Triclinic C10H12As2O4 from first principles

C10H12As2O4 was modelled from C10H12N2O4 (P-1) by replacing N by As.

The geometry is from r2SCAN+D3(BJ) (our DFT code, 500 eV cutoff) under symmetry constraints. Values from the hybrid HSE06+D3(BJ) (our DFT code) follow a separate relaxation.

Computing times, on virtual CPUs of a shared AMD EPYC server
Method | k-points | One run
r2SCAN+D3(BJ) (our DFT code) | 4×3×3 | 50 s on 1 CPU
r2SCAN+D3(BJ) (VASP) | 4×3×3 | not given
r2SCAN+D4 (VASP) | 4×3×3 | not given
TASK (VASP) | 4×3×3 | not given
HISS+SOC (our DFT code) | 3×3×3 | 3.3 min on 6 CPUs
HSE06+D3(BJ) (our DFT code) | 3×3×3 | 80 s on 2 CPUs
One run is the wall time to compute the 28-atom cell from scratch, at fixed geometry with those k-points, plus any analysis of its bands, orbitals and charges, which differs between methods. Semilocal runs correct the energies, forces and stresses of HISS+SOC (our DFT code) and HSE06+D3(BJ) (our DFT code) for a coarse k-mesh, and a single run's time leaves them out.

An atom moved by 1.1 Å as the cell relaxed, so its bonds may not be those that it was built with. The cell's proportions changed by 27% as it relaxed. The formation energy's elemental references include diamond-cubic C. HSE06+D3(BJ) (our DFT code): In tests on layered crystals, this functional made a layer's own lattice about 1% too small, and put the layers about 3% too close. The HSE06+D3(BJ) k-mesh is coarse, which can put its gap about 0.05 eV off.

The crystal is triclinic, P-1 (No. 2), with a = 5.668 Å, b = 6.580 Å, c = 8.533 Å, α = 82.8°, β = 72.3°, γ = 84.3°. Its sites are H 2i (0.481, 0.323, 0.376), 2i (0.242, 0.454, 0.519), 2i (0.932, 0.258, 0.280), 2i (0.303, 0.053, 0.644), 2i (0.007, 0.253, 0.914), 2i (0.248, 0.988, 0.061); C 2i (0.358, 0.646, 0.208), 2i (0.282, 0.364, 0.414), 2i (0.134, 0.177, 0.456), 2i (0.962, 0.145, 0.377), 2i (0.171, 0.029, 0.580); As 2i (0.267, 0.775, 0.009); O 2i (0.527, 0.693, 0.251), 2i (0.218, 0.489, 0.279).

At 0 K, rVV10 in our DFT code finds no imaginary vibration at the zone centre.

Band gap (eV): r2SCAN+D3(BJ) gives 4.13, HSE06+D3(BJ) gives 4.99
Formation energy (eV/atom): r2SCAN+D3(BJ) gives −0.253, HSE06+D3(BJ) gives −0.218
Volume per atom (Å³): r2SCAN+D3(BJ) gives 10.72, HSE06+D3(BJ) gives 10.86

In r2SCAN+D3(BJ) the gap is direct; the valence edge is mainly C p. The machine-learned potential SevenNet-0+D3(BJ) has no result, as it relaxes the crystal to another structure.